Cubic PtIn4 from first principles

PtIn4 was derived from CoIn4 (Pm-3m) by replacing Co by Pt.

Method
r2SCAN: meta-GGA DFT (our DFT code), gave the structure
PBEsol: plane-wave DFT (our DFT code), relaxed for itself

Computing times, on virtual CPUs of a shared AMD EPYC server
Method | k-points | One run
r2SCAN (our DFT code) | 8×8×8 | 26 s on 1 CPU
PBEsol (our DFT code) | 8×8×8 | 23 s on 1 CPU
SCAN (VASP) | 8×8×8 | not given
r2SCAN-L (VASP) | 8×8×8 | not given
HSE06 (our DFT code) | 7×7×7 | 29 s on 6 CPUs
HISS+SOC (our DFT code) | 7×7×7 | 2 min on 16 CPUs
One run is the wall time to compute the 5-atom cell from scratch, at fixed geometry with those k-points, plus any analysis of its bands, orbitals and charges, which differs between methods.

A machine-learned potential finds that this structure, once disturbed, distorts and gains at least 137 meV per atom. The plasma energy is the unscreened one, from the bands' slopes on the Fermi surface, which was sampled on a fine grid of its own, and not on the k-mesh. It is not the plasmon's energy, which is shifted by transitions between bands. Among metals that have been measured, Drude fits to optical data mostly come within 10% of such values for simple and noble metals. They are up to about 40% lower for transition metals and their compounds, and lower still for strongly correlated ones. Spin-orbit coupling can matter with Pt: in tests on metals with 5d elements, it lowered the plasma energy by 5% typically and 17% at most. The product ρλ of resistivity and mean free path follows from the Fermi surface alone, which was sampled on a fine grid of its own, and not on the k-mesh. It assumes one mean free path λ for all electrons, and gives neither ρ nor λ by itself. The smaller it is, the less resistivity a thin film's or wire's surfaces add. As a guide to real films it is rough: among metals that have been measured, fits to resistivity against thickness match it for some, and are larger for most, at times tenfold. Spin-orbit coupling can matter with Pt: in tests on W and Pt, it raised ρλ by 10 to 25%.

Structure
The crystal is cubic (Pm-3m). Its primitive cell in extended XYZ format, in Å:
5
Lattice="5.1783 0 0 0 5.1783 0 0 0 5.1783" pbc="T T T"
Pt 0 0 0
In 2.589 2.589 2.589
In 2.589 0 0
In 0 2.589 0
In 0 0 2.589

Properties
Property | r2SCAN | PBEsol
Formation energy (eV/atom) | −0.156 | −0.073
Volume per atom (Å³) | 27.77 | 27.24
Drude plasma energy (mean over directions), in eV | 5.84 | 5.77
Resistivity times mean free path, ρλ (mean over directions), in 10⁻¹⁶ Ω m² | 12.6 | 12.6

It has no band gap in r2SCAN. It has none in HSE06 or HISS+SOC either.

Stability
At 0 K, PBEsol finds a vibration that is very soft or unstable.